Computed properties of LaSi2NbO8 (I-4)

This crystal was modelled from ScSi2NbO8 (I-4; itself made from ZrGeO4 by substitution) by replacing Sc by La.

How was it computed?
r2SCAN: meta-GGA DFT (our DFT code), gave the structure
HSE06: hybrid DFT (VASP), at the r2SCAN geometry

Computing times, on virtual CPUs of a shared AMD EPYC server
Method | k-points | One run
r2SCAN (our DFT code) | 6×6×6 | 61 s on 1 CPU
r2SCAN+rVV10 (our DFT code) | 6×6×6 | 32 s on 1 CPU
SCAN+rVV10 (VASP) | 6×6×6 | not given
HSE06 (VASP) | 3×3×3 | not given
DSH+SOC (our DFT code) | 3×3×3 | 3.7 min on 2 CPUs
One run is the wall time to compute the 12-atom cell from scratch, at fixed geometry with those k-points, plus any analysis of its bands, orbitals and charges, which differs between methods. One run of DSH+SOC (our DFT code) leaves out the run for its permittivity.

For the thermal conductivity, force constants were fitted to randomly displaced supercells, with k-meshes of their own, for the phonons' Boltzmann equation with three-phonon, four-phonon and isotope scattering. The crystal is perfect, ordered and at its 0 K volume, and conduction and scattering by electrons are left out. With r2SCAN or PBEsol, half of about 90 measured crystals came within a fifth and nine in ten within a factor of 2, not counting the softest and most anharmonic, for which no value is given. Heat that tunnels between modes is added, by Wigner's formula. A learned potential lacks long-range dipole forces, and is typically 10 to 25% from DFT.

Where are the atoms?
{"space_group": "I-4 (No. 82)", "abc_angstrom": [4.796, 4.796, 11.151], "angles": [90, 90, 90], "sites": [["O", "8g", 0.1262, 0.2485, 0.3343], ["O", "8g", 0.2645, 0.1734, 0.0601], ["Si", "2c", 0, 0.5, 0.25], ["Si", "2a", 0, 0, 0], ["La", "2d", 0.5, 0, 0.25], ["Nb", "2b", 0, 0, 0.5]]}

What does the calculation predict?
Band gap (eV): r2SCAN gives 2.78, HSE06 gives 3.89
Formation energy (eV/atom): r2SCAN gives −3.016
Volume per atom (Å³): r2SCAN gives 10.69
Mean lattice thermal conductivity at 300 K (W/(m K)): r2SCAN gives 3.3

In r2SCAN the gap is nearly direct; the valence edge is mainly O p; the conduction edge is mainly Nb d and O p. The hybrid DSH+SOC in our DFT code disagrees on the band gap, giving 4.87 eV.

What is known of its stability?
At 0 K, r2SCAN finds no imaginary vibration at the zone centre.